Relaxed structures: In4P3Sb

One point defect at a time was put into In4P3Sb: Sb-on-P antisite; In vacancy; H interstitial. The perfect cell has 32 atoms. Its lattice was held, and the atoms relaxed.

A neutral Sb-on-P antisite in In4P3Sb (P-43m), 32-atom cell, relaxed in r2SCAN (VASP):
{"group": "I-42m", "cell": {"a": 12.134, "c": 12.134}, "sites": [["In", "8i", 0.1185, 0.1185, 0.3703], ["In", "8i", 0.1276, 0.1276, 0.8579], ["In", "16j", 0.1168, 0.3804, 0.1294], ["P", "2b", 0, 0, 0.5], ["P", "4c", 0, 0.5, 0], ["P", "16j", 0.0001, 0.253, 0.254], ["Sb", "2a", 0, 0, 0], ["Sb", "8i", 0.2487, 0.2487, 0.5006]]}

A neutral Sb-on-P antisite in In4P3Sb (P-43m), 32-atom cell, relaxed in PBEsol (VASP):
{"group": "I-42m", "cell": {"a": 12.08, "c": 12.08}, "sites": [["In", "8i", 0.1184, 0.1184, 0.3703], ["In", "8i", 0.1275, 0.1275, 0.8573], ["In", "16j", 0.1165, 0.3804, 0.1295], ["P", "2b", 0, 0, 0.5], ["P", "4c", 0, 0.5, 0], ["P", "16j", 0.0002, 0.253, 0.2542], ["Sb", "2a", 0, 0, 0], ["Sb", "8i", 0.2489, 0.2489, 0.5007]]}

A neutral H interstitial in In4P3Sb (P-43m), 32-atom cell, relaxed in r2SCAN (VASP):
33
Lattice="6.0668 6.0668 6.0668 -6.0668 6.0668 -6.0668 -6.0668 6.0668 6.0668" pbc="T T T"
In -4.528 7.618 -4.433
P -3.052 6.072 -3.015
P -6.103 9.079 -3.008
In -4.499 4.513 -1.568
In -4.47 10.463 -1.597
In -1.592 1.757 -1.48
In -1.634 7.618 -1.538
P -3.059 9.079 0.036
P -9.126 9.152 0.022
P -3.085 3.109 0.077
Sb 0.01 6.066 0.053
In -1.603 4.486 1.642
In 1.48 7.824 1.592
In -7.667 10.576 1.601
In -1.642 10.552 1.603
In -4.446 13.689 1.612
In -4.501 7.68 1.661
P -3.059 6.065 3.037
P -6.089 9.152 3.06
P -0.077 9.176 3.085
P -3.037 12.132 3.059
P -6.029 15.074 3.116
P 2.831 6.367 3.236
In -1.612 7.622 4.446
In -4.476 4.502 4.477
In -4.477 10.569 4.476
In -1.661 13.747 4.501
Sb 0.02 6.062 6.047
P -3.116 9.008 6.029
Sb 6.014 6.066 6.056
Sb -0.051 12.169 6.117
In -1.339 10.106 7.406
H -2.294 11.925 8.361

A neutral H interstitial in In4P3Sb (P-43m), 32-atom cell, relaxed in PBEsol (VASP):
33
Lattice="6.0398 6.0398 6.0398 -6.0398 6.0398 -6.0398 -6.0398 6.0398 6.0398" pbc="T T T"
In -4.513 7.577 -4.409
P -3.039 6.04 -3.001
P -6.077 9.035 -2.993
In -4.482 4.491 -1.558
In -4.442 10.412 -1.598
In -1.59 1.752 -1.473
In -1.63 7.577 -1.527
P -3.047 9.035 0.038
P -9.087 9.114 0.024
P -3.075 3.098 0.081
Sb 0.015 6.039 0.055
In -1.593 4.467 1.636
In 1.473 7.792 1.59
In -7.629 10.533 1.589
In -1.636 10.506 1.593
In -4.431 13.63 1.607
In -4.484 7.648 1.657
P -3.044 6.04 3.023
P -6.064 9.114 3.047
P -3.023 12.08 3.044
P -0.081 9.137 3.075
P -6.004 15.001 3.112
P 2.821 6.336 3.219
In -1.607 7.591 4.431
In -4.455 4.481 4.455
In -4.455 10.521 4.455
In -1.657 13.688 4.484
Sb 0.029 6.034 6.011
Sb 5.985 6.039 6.025
P -3.112 8.962 6.004
Sb -0.053 12.116 6.093
In -1.336 10.056 7.376
H -2.254 11.89 8.294
